Crystal record: BeCdGeS3O (P1)

BeCdGeS3O was modelled from BeCdGeO4 (I-4) by replacing 75% of the O by S in an ordered pattern.

Structure relaxed by r2SCAN in our DFT code. Relaxed separately: the hybrid HSE06 (VASP) and PBEsol (our DFT code).

Computing times, on virtual CPUs of a shared AMD EPYC server
Method | k-points | One run
r2SCAN (our DFT code) | 8×8×8 | 3.5 min on 1 CPU
PBEsol (our DFT code) | 8×8×8 | 2.7 min on 1 CPU
r2SCAN+D3(BJ) (our DFT code) | 8×8×8 | 2.1 min on 1 CPU
SCAN0 (VASP) | 3×3×3 | not given
HSE06 (VASP) | 3×3×3 | not given
One run is the wall time to compute the 7-atom cell from scratch, at fixed geometry with those k-points, plus any analysis of its bands, orbitals and charges, which differs between methods. Semilocal runs correct the energies, forces and stresses of SCAN0 (VASP) and HSE06 (VASP) for a coarse k-mesh, and a single run's time leaves them out.

The formation energy's elemental references include the S8 molecule. The HSE06 k-mesh is coarse, which can put its gap about 0.05 eV off.

Band gap (eV): r2SCAN gives 2.28, HSE06 gives 2.99, PBEsol gives 1.79
Formation energy (eV/atom): r2SCAN gives −1.032, HSE06 gives −0.963, PBEsol gives −0.912
Volume per atom (Å³): r2SCAN gives 18.75, HSE06 gives 18.81, PBEsol gives 18.34
Mean static permittivity: r2SCAN gives 9.4, PBEsol gives 10.0
Bulk modulus (GPa): PBEsol gives 60

In r2SCAN the gap is indirect; the valence edge is mainly S p. SCAN0 typically makes a semiconductor's gap 0.7 eV too wide. The hybrid SCAN0 in the program VASP disagrees on the band gap, giving 3.99 eV.

At 0 K, r2SCAN finds no imaginary vibration at the zone centre. Its r2SCAN energy of mixing from BeCdGeO4 and BeCdGeS4 in the I-4 structure is +39 meV/atom.

The crystal is triclinic (P1). Its primitive cell in POSCAR format:
BeCdGeS3O
1.0
-2.8887 2.8147 4.6657
2.7549 -2.5434 4.4006
2.7743 2.4302 -4.4873
Be S O Ge Cd
1 3 1 1 1
Direct
0.2671 0.706 0.5093
0.1504 0.5919 0.0239
0.5826 0.1133 0.9708
0.8942 0.8432 0.4288
0.3419 0.4616 0.57
0.4852 0.4964 0.9688
0.0286 0.0376 0.0283